Relaxed structures: VB2

In VB2, every V atom was replaced by Mo or Ta. Each began in the structure of VB2, and the atoms and the lattice relaxed within its symmetry.

VB2 (P6/mmm), relaxed in optB86b-vdW (VASP):
{"group": "P6/mmm", "cell": {"a": 2.993, "c": 3.021}, "sites": [["B", "2d", "1/3", "2/3", 0.5], ["V", "1a", 0, 0, 0]]}

MoB2 (P6/mmm), relaxed in optB86b-vdW (VASP):
{"group": "P6/mmm", "cell": {"a": 3.019, "c": 3.334}, "sites": [["B", "2d", "1/3", "2/3", 0.5], ["Mo", "1a", 0, 0, 0]]}

MoB2 (P6/mmm), held on the lattice of VB2, relaxed in PBEsol (our DFT code):
{"group": "P6/mmm", "cell": {"a": 2.981, "c": 2.987}, "sites": [["B", "2d", "1/3", "2/3", 0.5], ["Mo", "1a", 0, 0, 0]]}

MoB2 (P6/mmm), held on the lattice of VB2, relaxed in optB86b-vdW (VASP):
{"group": "P6/mmm", "cell": {"a": 2.993, "c": 3.021}, "sites": [["B", "2d", "1/3", "2/3", 0.5], ["Mo", "1a", 0, 0, 0]]}
